CsKS (P4/nmm)

CsKS was derived from CsNaS (P4/nmm) by replacing Na by K.

VASP relaxed the cell in PBEsol, with PBE PAW potentials (S, K_sv, Cs_sv), a 520 eV cutoff, Gaussian smearing of 0.02 eV. That geometry also served for G0W0@PBEsol (VASP). A copy was also relaxed with the machine-learned potential PET-OMAD-S.

Computing times, on virtual CPUs of a shared Intel Xeon server
Method | k-points | One run
PBEsol (VASP) | 5×5×3 | not given
r2SCAN+D3(BJ) (GPAW) | 5×5×3 | 1.9 min on 2 CPUs
PBE0 (VASP) | 3×3×2 | not given
G0W0@PBEsol (VASP) | 2×2×2 | not given
PET-OMAD-S | n/a | under 1 s on 1 CPU
One run is the wall time to compute the 6-atom cell from scratch, at fixed geometry with those k-points, plus any analysis of its bands, orbitals and charges, which differs between methods.

The G0W0@PBEsol gap is rough, as its k-mesh is coarse. The formation energy's elemental references include the S8 molecule. For the thermal conductivity, force constants were fitted to randomly displaced supercells, with k-meshes of their own, for the phonons' Boltzmann equation with three-phonon, four-phonon and isotope scattering. The crystal is perfect, ordered and at its 0 K volume, and conduction by electrons is left out. With PBEsol, half of 51 measured crystals came within a fifth and nine in ten within a factor of 1.7, not counting the softest and most anharmonic, for which no value is given. Heat that tunnels between modes is added, by Wigner's formula. For soft crystals, as here, the conductivity has typically come out a fifth too low. A random alloy can conduct several times less than an ordered one.

Band gap (eV): PBEsol gives 2.35, G0W0@PBEsol gives 3.94
Formation energy (eV/atom): PBEsol gives −1.066, PET-OMAD-S gives −1.078
Volume per atom (Å³): PBEsol gives 34.70, PET-OMAD-S gives 34.59
Mean lattice thermal conductivity at 300 K (W/(m K)): PBEsol gives 0.69

In PBEsol the gap is direct; the valence edge is mainly S p; the conduction edge is mainly S s and Cs s.

At 0 K, PBEsol finds no imaginary vibration at the zone centre.

The crystal is tetragonal (P4/nmm). Its primitive cell in POSCAR format:
CsKS
1.0
5.0422 0 0
0 5.0422 0
0 0 8.1897
K S Cs
2 2 2
Direct
0.5 0.5 0
0 0 0
0 0.5 0.7748
0.5 0 0.2252
0.5 0 0.6359
0 0.5 0.3641